Relaxed structures: Au2GeSe3

The crystal structure of Au2GeSe3 was changed from Cc to P31m or Cmc21. The composition was held, and the atoms and the lattice relaxed within each structure's symmetry.

Au2GeSe3 (Cc), relaxed in PBEsol (GPAW):
{"group": "Cc", "cell": {"a": 6.764, "b": 12.678, "c": 6.645, "beta": 94.26}, "sites": [["Au", "4a", 0.0943, 0.1423, 0.1126], ["Au", "4a", 0.4276, 0.2301, 0.9052], ["Ge", "4a", 0.4627, 0.0768, 0.474], ["Se", "4a", 0.0616, 0.263, 0.8159], ["Se", "4a", 0.1117, 0.065, 0.4558], ["Se", "4a", 0.1311, 0.4306, 0.3121]]}
